Relaxed structures: BaIrO5

Films of BaIrO5 were cut with (001) or (010) faces. Each has the bulk's composition, and bare surfaces. Indices refer to the conventional cell of the ordered crystal (P-1). The in-plane lattice was held at the bulk's, and all atoms relaxed.

BaIrO5 (P-1), relaxed in PBEsol:
{"group": "P-1", "cell": {"a": 4.792, "b": 5.953, "c": 6.815, "alpha": 77.97, "beta": 83.34, "gamma": 89.96}, "sites": [["Ba", "2i", 0.1097, 0.2126, 0.1857], ["Ir", "2i", 0.4539, 0.6848, 0.3086], ["O", "2i", 0.1773, 0.7147, 0.146], ["O", "2i", 0.2733, 0.8473, 0.4792], ["O", "2i", 0.2817, 0.4038, 0.4857], ["O", "2i", 0.3321, 0.0678, 0.8313], ["O", "2i", 0.3517, 0.5086, 0.8312]]}

BaIrO5 (P-1), relaxed in r2SCAN+D3(BJ):
{"group": "P-1", "cell": {"a": 4.809, "b": 5.933, "c": 6.864, "alpha": 101.7, "beta": 96.81, "gamma": 90.05}, "sites": [["Ba", "2i", 0.1125, 0.212, 0.8155], ["Ir", "2i", 0.452, 0.6845, 0.6893], ["O", "2i", 0.1744, 0.713, 0.8487], ["O", "2i", 0.2734, 0.8451, 0.5189], ["O", "2i", 0.2811, 0.4019, 0.512], ["O", "2i", 0.3389, 0.0666, 0.1698], ["O", "2i", 0.3579, 0.5103, 0.1725]]}

The (001) surface of BaIrO5 (P-1), 13.2 Å film, relaxed in r2SCAN:
28
Lattice="5.9775 0.0018 0 -0.0033 4.8338 0 0 0 24.3128" pbc="T T F"
O 4.427 3.766 6.383
O 5.838 1.444 6.608
O 3.089 1.602 6.653
Ba 1.584 4.161 6.875
Ir 4.533 2.324 7.465
O 5.642 3.163 8.613
O 3.072 3.054 8.73
O 4.298 0.948 8.848
O 1.679 0.846 8.983
Ir 2.884 1.657 10.07
Ba 5.855 4.721 10.921
O 4.27 2.41 10.971
O 1.613 2.563 10.994
O 2.937 0.199 11.164
O 5.882 3.055 13.148
O 1.228 0.689 13.318
O 4.549 0.843 13.342
Ba 2.96 3.367 13.392
Ir 5.935 1.597 14.243
O 1.162 2.406 15.329
O 4.521 2.306 15.464
O 5.747 0.199 15.583
O 3.176 0.09 15.7
Ir 4.285 0.93 16.847
Ba 1.253 3.925 17.438
O 5.73 1.652 17.66
O 2.981 1.809 17.705
O 4.388 4.322 17.93

The (001) surface of BaIrO5 (P-1), 13.2 Å film, relaxed in PBEsol:
28
Lattice="5.9528 0.0008 0 -0.0041 4.7917 0 0 0 24.3128" pbc="T T F"
O 4.353 3.749 6.447
O 5.711 1.336 6.655
O 2.991 1.603 6.7
Ba 1.597 4.149 6.966
Ir 4.476 2.298 7.509
O 5.667 3.107 8.622
O 3.08 3.065 8.782
O 4.23 0.93 8.903
O 1.602 0.901 9.022
Ir 2.852 1.656 10.12
Ba 5.808 4.663 10.919
O 4.245 2.411 11.036
O 1.597 2.589 11.046
O 2.886 0.197 11.202
O 5.896 3.026 13.111
O 1.231 0.634 13.266
O 4.537 0.813 13.276
Ba 2.969 3.352 13.394
Ir 5.929 1.567 14.193
O 1.227 2.322 15.291
O 4.551 2.294 15.41
O 5.702 0.159 15.531
O 3.115 0.117 15.69
Ir 4.305 0.926 16.804
Ba 1.228 3.866 17.347
O 5.79 1.621 17.613
O 3.071 1.888 17.658
O 4.424 4.267 17.865

The (001) surface of BaIrO5 (P-1), 13.2 Å film, relaxed in r2SCAN+D3(BJ):
28
Lattice="5.9327 0.0052 0 -0.0005 4.8096 0 0 0 24.3128" pbc="T T F"
O 4.409 3.783 6.4
O 5.818 1.471 6.602
O 3.068 1.612 6.654
Ba 1.565 4.144 6.866
Ir 4.507 2.332 7.474
O 5.614 3.156 8.634
O 3.047 3.052 8.74
O 4.271 0.944 8.845
O 1.653 0.845 8.979
Ir 2.859 1.645 10.069
Ba 5.817 4.709 10.93
O 4.243 2.396 10.976
O 1.588 2.54 11.003
O 2.916 0.18 11.154
O 5.839 3.062 13.159
O 1.234 0.697 13.31
O 4.511 0.847 13.337
Ba 2.937 3.343 13.383
Ir 5.895 1.597 14.244
O 1.168 2.393 15.334
O 4.483 2.299 15.468
O 5.708 0.19 15.573
O 3.141 0.087 15.679
Ir 4.247 0.91 16.839
Ba 1.256 3.903 17.447
O 5.687 1.63 17.658
O 2.936 1.771 17.711
O 4.344 4.268 17.913

The (010) surface of BaIrO5 (P-1), 11.6 Å film, relaxed in r2SCAN:
28
Lattice="4.8338 -0.003 0 -0.797 6.838 0 0 0 23.856" pbc="T T F"
O 2.523 5.95 6.517
O 0.93 3.804 7.003
Ba 4.162 1.584 7.605
Ir 1.606 5.207 7.849
O 0.135 6.232 7.786
O 3.052 3.905 8.417
O 1.622 1.802 8.904
O 2.386 6.28 9.103
O 0.929 4.269 9.553
Ir 2.352 3.069 10.052
O 3.819 1.965 10.236
Ba -0.073 6.586 10.746
O 3.13 4.368 11.018
O 1.452 2.383 11.48
O 3.369 0.13 12.376
O 0.893 4.983 12.838
Ba 4.096 2.765 13.11
O 1.001 0.547 13.62
Ir 1.672 6.282 13.804
O 3.095 5.082 14.303
O 1.637 3.071 14.753
O 3.199 0.71 14.952
O 0.971 5.446 15.439
Ir 2.418 4.143 16.007
O 3.888 3.118 16.07
Ba 0.659 0.929 16.251
O 3.093 5.547 16.853
O 1.5 3.401 17.339

The (010) surface of BaIrO5 (P-1), 11.6 Å film, relaxed in PBEsol:
28
Lattice="4.7917 -0.0019 0 -0.7886 6.7689 0 0 0 23.856" pbc="T T F"
O 2.513 5.883 6.549
O 0.926 3.724 7.003
Ba 4.121 1.545 7.642
O 0.1 6.139 7.812
Ir 1.586 5.133 7.875
O 3.035 3.854 8.45
O 1.598 1.744 8.913
O 2.359 6.244 9.122
O 0.906 4.215 9.559
Ir 2.331 3.013 10.076
O 3.801 1.922 10.259
Ba -0.087 6.498 10.737
O 3.08 4.326 11.065
O 1.411 2.323 11.49
O 3.368 0.165 12.366
O 0.911 4.931 12.791
Ba 4.077 2.76 13.119
O 0.978 0.566 13.597
Ir 1.66 6.245 13.78
O 3.084 5.043 14.297
O 1.631 3.014 14.734
O 3.181 0.744 14.943
O 0.956 5.403 15.406
O 3.891 3.119 16.044
Ir 2.404 4.124 15.981
Ba 0.658 0.943 16.214
O 3.065 5.534 16.853
O 1.477 3.375 17.307

The (010) surface of BaIrO5 (P-1), 11.6 Å film, relaxed in r2SCAN+D3(BJ):
28
Lattice="4.8096 -0.0088 0 -0.8013 6.8169 0 0 0 23.856" pbc="T T F"
O 2.511 5.933 6.527
O 0.923 3.786 7.007
Ba 4.136 1.58 7.609
O 0.119 6.213 7.793
Ir 1.592 5.19 7.861
O 3.041 3.9 8.431
O 1.614 1.795 8.912
O 2.365 6.271 9.114
O 0.912 4.253 9.561
Ir 2.34 3.06 10.066
O 3.811 1.962 10.248
Ba -0.076 6.57 10.745
O 3.107 4.364 11.032
O 1.443 2.371 11.493
O 3.351 0.128 12.363
O 0.885 4.951 12.824
Ba 4.068 2.746 13.111
O 0.982 0.537 13.608
Ir 1.652 6.255 13.79
O 3.08 5.063 14.295
O 1.627 3.045 14.742
O 3.179 0.704 14.943
O 0.951 5.416 15.425
Ir 2.4 4.125 15.995
O 3.873 3.103 16.063
Ba 0.657 0.919 16.247
O 3.069 5.53 16.849
O 1.481 3.383 17.329
